RbFe3F10 (I-42m)

The starting structure is that of RbBi3F10 (Fm-3m), with Bi replaced by Fe.

VASP relaxed the atoms and the lattice in PBE+U, with PBE PAW potentials (F, Fe_pv, Rb_sv), a 520 eV cutoff, Gaussian smearing of 0.05 eV, U = 5.3 eV on Fe d and 4×4×4 k-points along the computed cell's own vectors. r2SCAN was run once at that geometry, with no U, from the same starting spins. The spins are collinear and spin–orbit coupling is left out, so no moment has an orbital part. An atom's moment is the part within a sphere round it, so the atoms' moments needn't add up to the cell's. In a test, such moments on V to Ni lay typically 0.2 to 0.4 μB from measured ordered moments. In a test, a search of spin orders like the one below ended with antiparallel spins for three in four known antiferromagnets, and with parallel ones for seven in eight ferromagnets.

Computing times, on virtual CPUs of a shared Intel Xeon server
Method | k-points | Work | Runs | Total CPU time
PBE+U (VASP) | 4×4×4 | 1 cell of 28 atoms, relaxed | 6 | 4.6 h
r2SCAN (VASP) | 4×4×4 | 1 cell of 28 atoms, fixed geometry | 1 | 3.2 h
A total includes any relaxation, mostly from another method's geometry, and further runs for band edges, spin states, other properties or references, whose cells and meshes can differ.

A machine-learned potential finds that the relaxed structure, once disturbed, distorts and gains about 45 meV per atom or more. The relaxed crystal lies within 0.1 Å of the higher symmetry Fm-3m. In a test of crystals so near a higher symmetry, about one in twenty had stopped over 1 meV per atom short of its minimum. The PBE+U formation energy is against the pure elements, each relaxed by the same method but with no U on Fe. It includes the fitted corrections of Wang et al. (2021) that the Materials Project uses: −0.462 eV for each F and −2.256 eV for each Fe. In a test on known compounds, such values lay typically 0.05 eV per atom from measured enthalpies, and over 0.18 in one case of ten. It doesn't show whether the crystal is stable against other compounds.

The crystal is tetragonal (I-42m). Its 28-atom cell in POSCAR format:
RbFe3F10
1.0
0 5.4073 5.3975
5.3975 0 5.3975
5.3975 5.4073 0
F Fe Rb
20 6 2
Direct
0.8305 0.4999 0.5001
0.1725 0.5 0.5
0.5 0.8275 0.1725
0.5001 0.1695 0.8305
0.5 0.8278 0.5
0.1722 0.5 0.8278
0.5 0.1722 0.5
0.8278 0.5 0.1722
0.5 0.5 0.8275
0.4999 0.5001 0.1695
0.1695 0.8305 0.4999
0.8275 0.1725 0.5
0.11 0.1106 0.1097
0.8903 0.8894 0.89
0.1106 0.1097 0.6697
0.1097 0.6697 0.11
0.8894 0.89 0.3303
0.89 0.3303 0.8903
0.6697 0.11 0.1106
0.3303 0.8903 0.8894
0.7576 0.2424 0.2428
0.2428 0.7572 0.7576
0.2432 0.7568 0.2432
0.7568 0.2432 0.7568
0.2424 0.2428 0.7572
0.7572 0.7576 0.2424
0.25 0.25 0.25
0.75 0.75 0.75

Spin moments in μB, in the same order of atoms:
PBE+U: −0.13 0.00 0.00 −0.13 0.00 0.00 0.00 0.00 0.00 0.13 0.13 0.00 0.04 −0.04 −0.04 0.04 0.04 −0.04 −0.04 0.04 4.42 4.42 4.43 −4.43 −4.42 −4.42 0.00 0.00
r2SCAN: −0.17 0.01 0.01 −0.17 0.00 0.00 0.00 0.00 −0.01 0.17 0.17 −0.01 0.05 −0.05 −0.05 0.05 0.05 −0.05 −0.05 0.05 4.26 4.26 4.28 −4.28 −4.26 −4.26 0.00 0.00

Property | Method and value
Net spin moment of the 28-atom cell | PBE+U gives 0.00 μB, r2SCAN gives 0.00 μB
Formation energy | PBE+U gives −2.537 eV/atom
Volume | PBE+U gives 11.25 Å³ per atom

In PBE+U the state given has antiparallel spins that cancel, and a gap at the computed k-points. Its spins started with sizes of 5 μB on Fe. The crystal was first relaxed from a start with parallel spins, and two other patterns of signs were then tried at that geometry. The lower lay 58 meV per atom of Fe below the first state, so it was relaxed in its turn and is the one given. The first had parallel spins, with a net moment of 30.00 μB for this cell. An order that wasn't tried may lie lower. The relaxation kept the symmetry of the atoms and their starting spins. Any distortions of under 0.02 Å were then averaged out. The crystal started in the space group Fm-3m and ended in I-42m. That change may belong to this one state at 0 K, and need not be seen in a sample.